Trigonal ScTi4Fe5Sn5 from first principles

The starting structure is that of ScTi4Ni5Sn5 (R3m), with Ni replaced by Fe.

Method
VASP relaxed the atoms and the lattice in PBE, with PBE PAW potentials (Sc_sv, Ti_pv, Fe_pv, Sn_d), a 520 eV cutoff, Gaussian smearing of 0.1 eV and 7×7×7 k-points along the computed cell's own vectors. The spins are collinear and spin–orbit coupling is left out, so no moment has an orbital part. An atom's moment is the part within a sphere round it, so the atoms' moments needn't add up to the cell's. In a test, such moments on V to Ni lay typically 0.2 to 0.4 μB from measured ordered moments. In a test, a search of spin orders like the one below ended with antiparallel spins for three in four known antiferromagnets, and with parallel ones for seven in eight ferromagnets.

Computing times, on virtual CPUs of a shared Intel Xeon server
Method | k-points | Work | Runs | Total CPU time
PBE (VASP) | 7×7×7 | 1 cell of 15 atoms, relaxed | 8 | 15 h
A total includes any relaxation, mostly from another method's geometry, and further runs for band edges, spin states, other properties or references, whose cells and meshes can differ.

The PBE formation energy is against the pure elements, each relaxed by the same method, and has no fitted corrections. In a test on known compounds, such values lay typically 0.05 eV per atom from measured enthalpies, and over 0.18 in one case of ten. It doesn't show whether the crystal is stable against other compounds.

Structure
The crystal is trigonal, R3m (No. 160, hexagonal axes), with a = 4.291 Å, c = 52.952 Å. These and the sites are of the conventional cell, and the computed one has 15 atoms.

Element | Site | Position | Spin moment in PBE (μB)
Sc | 3a | 0, 0, 0.0490 | 0.14
Ti | 3a | 0, 0, 0.6484 | −0.51
Ti | 3a | 0, 0, 0.2497 | −0.42
Ti | 3a | 0, 0, 0.8504 | −0.26
Ti | 3a | 0, 0, 0.4522 | 0.62
Fe | 3a | 0, 0, 0.9974 | 1.74
Fe | 3a | 0, 0, 0.5991 | 1.64
Fe | 3a | 0, 0, 0.2004 | 1.64
Fe | 3a | 0, 0, 0.8011 | −1.54
Fe | 3a | 0, 0, 0.4024 | −1.68
Sn | 3a | 0, 0, 0.3485 | 0.01
Sn | 3a | 0, 0, 0.7521 | 0.00
Sn | 3a | 0, 0, 0.1512 | −0.01
Sn | 3a | 0, 0, 0.9485 | 0.03
Sn | 3a | 0, 0, 0.5497 | 0.02

Results
Property | Method and value
Net spin moment of the 15-atom cell | PBE gives 1.52 μB
Formation energy | PBE gives −0.097 eV/atom
Volume | PBE gives 18.77 Å³ per atom

In PBE the state given has antiparallel spins that don't cancel, and no gap or one of under 0.1 eV. Its spins started with sizes of 3 μB on Fe. The crystal was first relaxed from a start with parallel spins, and two other patterns of signs were then tried at that geometry. The lower lay 5 meV per atom of Fe below the first state, so it was relaxed in its turn and is the one given. The first had parallel spins, with a net moment of 7.53 μB for this cell. So small a difference leaves the true order open. The relaxation kept the symmetry of the atoms and their starting spins. Any distortions of under 0.02 Å were then averaged out.